Relaxed structures: CaHgBi

In CaHgBi, one Hg atom in 8 was replaced by Mg, Zn or Cd. All runs used one cell of 24 atoms, in which the atoms and the lattice relaxed.

Mg substituting for Hg in CaHgBi (F-43m), 1 in 8, relaxed in PBEsol (VASP):
{"group": "F-43m", "cell": {"a": 14.3}, "sites": [["Bi", "16e", 0.1184, 0.1184, 0.8816], ["Bi", "16e", 0.1253, 0.1253, 0.3747], ["Ca", "16e", 0.1238, 0.1238, 0.6238], ["Ca", "16e", 0.1335, 0.1335, 0.1335], ["Hg", "4b", 0, 0, 0.5], ["Hg", "24g", 0.0046, 0.25, 0.75], ["Mg", "4a", 0, 0, 0]]}

Zn substituting for Hg in CaHgBi (F-43m), 1 in 8, relaxed in PBEsol (VASP):
{"group": "F-43m", "cell": {"a": 14.232}, "sites": [["Bi", "16e", 0.116, 0.116, 0.884], ["Bi", "16e", 0.1244, 0.1244, 0.3756], ["Ca", "16e", 0.1251, 0.1251, 0.6251], ["Ca", "16e", 0.1262, 0.1262, 0.1262], ["Hg", "4b", 0, 0, 0.5], ["Hg", "24g", 0.0023, 0.25, 0.75], ["Zn", "4a", 0, 0, 0]]}

Cd substituting for Hg in CaHgBi (F-43m), 1 in 8, relaxed in PBEsol (VASP):
{"group": "F-43m", "cell": {"a": 14.299}, "sites": [["Bi", "16e", 0.1212, 0.1212, 0.8788], ["Bi", "16e", 0.1253, 0.1253, 0.3747], ["Ca", "16e", 0.1237, 0.1237, 0.6237], ["Ca", "16e", 0.1298, 0.1298, 0.1298], ["Cd", "4a", 0, 0, 0], ["Hg", "4b", 0, 0, 0.5], ["Hg", "24g", 0.0026, 0.25, 0.75]]}
